Relaxed structures: LiBr

A uniaxial stress strained LiBr along [1-100]. Positive strain is tensile. The atoms and the rest of the lattice relaxed, so that the only stress is the imposed one.

LiBr (P63mc), -1.5% uniaxial strain along [1-100], relaxed in PBEsol (VASP):
{"group": "Cmc2_1", "cell": {"a": 4.166, "b": 7.06, "c": 6.639}, "sites": [["Br", "4a", 0, 0.3308, 0.4978], ["Li", "4a", 0, 0.3326, 0.8772]]}

LiBr (P63mc), -3% uniaxial strain along [1-100], relaxed in PBEsol (VASP):
{"group": "Cmc2_1", "cell": {"a": 4.199, "b": 6.953, "c": 6.662}, "sites": [["Br", "4a", 0, 0.3276, 0.4986], ["Li", "4a", 0, 0.332, 0.8764]]}

LiBr (P63mc), -4.5% uniaxial strain along [1-100], relaxed in PBEsol (VASP):
{"group": "Cmc2_1", "cell": {"a": 4.238, "b": 6.845, "c": 6.677}, "sites": [["Br", "4a", 0, 0.3236, 0.4991], ["Li", "4a", 0, 0.3318, 0.8759]]}

LiBr (P63mc), -4.5% uniaxial strain along [1-100], other dimensions held, relaxed in PBEsol (VASP):
{"group": "Cmc2_1", "cell": {"a": 4.138, "b": 6.845, "c": 6.608}, "sites": [["Br", "4a", 0, 0.3271, 0.4994], ["Li", "4a", 0, 0.332, 0.8756]]}
